Computed properties of Ag2CuSbSe4 (I-4)

This crystal was modelled from Ag2CuPSe4 (I-4) by replacing P by Sb.

r2SCAN: meta-GGA DFT (our DFT code), gave the structure
HSE06: hybrid DFT (VASP), relaxed for itself

Computing times, on virtual CPUs of a shared AMD EPYC server
Method | k-points | One run
r2SCAN (our DFT code) | 6×6×6 | 84 s on 1 CPU
r2SCAN (GPAW) | 6×6×6 | not given
r2SCAN+D3(BJ) (our DFT code) | 6×6×6 | 60 s on 1 CPU
SCAN0 (VASP) | 3×3×3 | not given
HSE06 (VASP) | 3×3×3 | not given
One run is the wall time to compute the 8-atom cell from scratch, at fixed geometry with those k-points, plus any analysis of its bands, orbitals and charges, which differs between methods. Semilocal runs correct the energies, forces and stresses of SCAN0 (VASP) and HSE06 (VASP) for a coarse k-mesh, and a single run's time leaves them out.

Spin-orbit coupling is left out of the properties listed below, though the crystal holds Sb. For the thermal conductivity, force constants were fitted to randomly displaced supercells, with k-meshes of their own, for the phonons' Boltzmann equation with three-phonon, four-phonon and isotope scattering. The crystal is perfect, ordered and at its 0 K volume, and conduction and scattering by electrons are left out. With r2SCAN or PBEsol, half of about 90 measured crystals came within a fifth and nine in ten within a factor of 2, not counting the softest and most anharmonic, for which no value is given. Heat that tunnels between modes is added, by Wigner's formula. Where a gap was too narrow for Born charges, long-range dipole forces are left out, which in tests changed a value by up to about 10%. A random alloy can conduct several times less than an ordered one, and tens of times less if its masses differ widely. The HSE06 k-mesh is coarse, which can put its gap about 0.1 eV off.

The crystal is tetragonal (I-4). Its primitive cell in JSON:
{"lattice_angstrom": [[-3.0121, 3.0121, 5.6899], [3.0121, -3.0121, 5.6899], [3.0121, 3.0121, -5.6899]], "species": ["Sb", "Cu", "Se", "Se", "Se", "Se", "Ag", "Ag"], "fractional": [[0.75, 0.25, 0.5], [0.5, 0.5, 0.0], [0.3927, 0.8582, 0.0156], [0.1418, 0.1574, 0.5345], [0.8426, 0.3771, 0.9844], [0.6229, 0.6073, 0.4655], [0.0, 0.0, 0.0], [0.25, 0.75, 0.5]]}

At 0 K, r2SCAN finds no imaginary vibration at the zone centre.

Band gap (eV): r2SCAN gives 0.00, HSE06 gives 0.54
Formation energy (eV/atom): r2SCAN gives −0.185, HSE06 gives −0.238
Volume per atom (Å³): r2SCAN gives 25.81, HSE06 gives 26.12
Mean lattice thermal conductivity at 300 K (W/(m K)): r2SCAN gives 0.501

It has no band gap in r2SCAN. GAM in the program VASP disagrees on the volume per atom, giving 28.58 Å³.